Crystal record: Ba2TmVO6 (Fm-3m)

The starting structure is that of Ba2LuTaO6 (Fm-3m), with Lu replaced by Tm, and Ta replaced by V.

VASP relaxed the atoms and the lattice in PBE+U, with PBE PAW potentials (O, V_pv, Ba_sv_GW, Tm_3), a 520 eV cutoff, Gaussian smearing of 0.05 eV, U = 3.25 eV on V d and 5×5×5 k-points along the computed cell's own vectors. r2SCAN was run once at that geometry, with no U, from the same starting spins. The spins are collinear and spin–orbit coupling is left out, so no moment has an orbital part. An atom's moment is the part within a sphere round it, so the atoms' moments needn't add up to the cell's.

Computing times, on virtual CPUs of a shared server
Method | k-points | Work | Runs | Total CPU time
PBE+U (VASP) | 5×5×5 | 1 cell of 10 atoms, relaxed | 6 | 2.1 h
r2SCAN (VASP) | 5×5×5 | 1 cell of 10 atoms, fixed geometry | 1 | 4.3 min
A total includes any relaxation, mostly from another method's geometry, and further runs for band edges, spin states, other properties or references, whose cells and meshes can differ.

The 4f electrons of Tm are frozen in the core, as in Tm³⁺, so no computed moment includes theirs. By Hund's rules the free ion has 7 μB, from spin and orbit together, and a crystal's field can lower that. The PBE+U formation energy is against the pure elements, each relaxed by the same method but with no U on V. It includes the fitted corrections of Wang et al. (2021) that the Materials Project uses: −0.687 eV for each O and −1.700 eV for each V. In a test on known compounds, such values lay typically 0.05 eV per atom from measured enthalpies, and over 0.18 in one case of ten. It doesn't show whether the crystal is stable against other compounds.

The crystal is cubic, Fm-3m (No. 225), with a = 8.276 Å. These and the sites are of the conventional cell, and the computed one has 10 atoms.

Element | Site | Position | Spin moment in PBE+U, without the 4f electrons of Tm (μB) | Spin moment in r2SCAN, without the 4f electrons of Tm (μB)
O | 24e | 0, 0, 0.2323 | 0.00 | 0.00
V | 4a | 0, 0, 0 | 0.00 | 0.00
Ba | 8c | 1/4, 1/4, 1/4 | 0.00 | 0.00
Tm | 4b | 0, 0, 1/2 | 0.00 | 0.00

Property | Method and value
Net spin moment of the 10-atom cell, without the 4f electrons of Tm | PBE+U gives 0.00 μB, r2SCAN gives 0.00 μB
Formation energy | PBE+U gives −3.236 eV/atom
Volume | PBE+U gives 14.17 Å³ per atom

In PBE+U the state given has no atom with a moment of 0.1 μB or more, and a gap at the computed k-points. Its spins started with sizes of 3 μB on V. The crystal was first relaxed from a start with parallel spins, and two other patterns of signs were then tried at that geometry. Both ended with much the same moments as the first. An order that wasn't tried may lie lower. The relaxation kept the symmetry of the atoms and their starting spins. Any distortions of under 0.02 Å were then averaged out.